Crystal record: Cu2In2TeSeS2 (P1)

This crystal was built from CuInSe2 (I-42d) by replacing 50% of the Se by S in an ordered pattern, then rearranging the Cu and In atoms into a pattern of space group P1, then replacing 50% of the Se by Te in an ordered pattern.

PBEsol: plane-wave DFT, gave the structure
HSE06: hybrid DFT, relaxed for itself
B3LYP+SOC: hybrid DFT, relaxed for itself

Computing times, on virtual CPUs of a shared AMD EPYC server
Method | k-points | One run
PBEsol | 4×4×3 | 2.4 min on 1 CPU
r2SCAN | 4×4×3 | 92 s on 2 CPUs
HSE06 | 3×3×2 | 2.8 min on 2 CPUs
B3LYP+SOC | 3×3×2 | 10 min on 16 CPUs
One run is the wall time to compute the 16-atom cell from scratch, at fixed geometry with those k-points, plus any analysis of its bands, orbitals and charges, which differs between methods. Semilocal runs correct the energies, forces and stresses of HSE06 and B3LYP+SOC for a coarse k-mesh, and a single run's time leaves them out.

The formation energy's elemental references include the S8 molecule. B3LYP is a global hybrid with parameters that were fitted to molecules. The HSE06 k-mesh is coarse, which can put its gap about 0.1 eV off.

The crystal is triclinic (P1). Its primitive cell in fractional coordinates:
a, b, c = 7.005, 7.015, 8.127 Å; α, β, γ = 90.15°, 90.04°, 109.17°
Cu 0.5038 0.9897 0.2174
Cu 0.0273 0.0439 0.9955
Cu 0.476 0.4692 0.0263
Cu 0.9708 0.9965 0.5086
In 0.9922 0.4826 0.741
In 0.5068 0.5111 0.4829
In 0.5116 0.0274 0.7804
In 0.0098 0.4793 0.2482
S 0.365 0.1326 0.0227
S 0.8888 0.6502 0.494
S 0.3893 0.6445 0.2321
S 0.8912 0.1079 0.7536
Se 0.3898 0.6185 0.7694
Se 0.8652 0.0941 0.2487
Te 0.8566 0.6561 0.9993
Te 0.356 0.0966 0.48

Property | Method and value
Band gap (eV) | PBEsol gives 0.00, HSE06 gives 0.46
Formation energy (eV/atom) | PBEsol gives −0.371, HSE06 gives −0.522
Volume per atom (Å³) | PBEsol gives 23.57, HSE06 gives 24.45, B3LYP+SOC gives 25.90
Harmonic-mean electron mass (m_e) | HSE06 gives 0.102

It has no band gap in PBEsol.

At 0 K, r2SCAN in a DFT program finds no imaginary vibration at the zone centre. Its PBEsol energy of mixing from CuInSeS and CuInTeS in the P1 structure is +5 meV/atom.